Relaxed structures: WReS4

In a sheet of WReS4, every W atom was replaced by V, Mo or Sn. Each began in the structure of WReS4, and the atoms and the in-plane lattice relaxed within its symmetry.

A sheet of VReS4, relaxed in PBE (VASP):
6
Lattice="5.4317 0 0 0 3.1268 0 0 0 16.2532" pbc="T T F"
S 3.649 0 6.598
S 0.882 1.563 6.602
V 0 0 8.127
Re 2.705 1.563 8.127
S 3.649 0 9.656
S 0.882 1.563 9.651

A sheet of VReS4, held on the lattice of WReS4, relaxed in PBE (VASP):
6
Lattice="5.5516 0 0 0 3.1622 0 0 0 16.2633" pbc="T T F"
S 3.728 0 6.62
S 0.906 1.581 6.624
V 5.55 0 8.132
Re 2.763 1.581 8.132
S 3.728 0 9.644
S 0.906 1.581 9.64
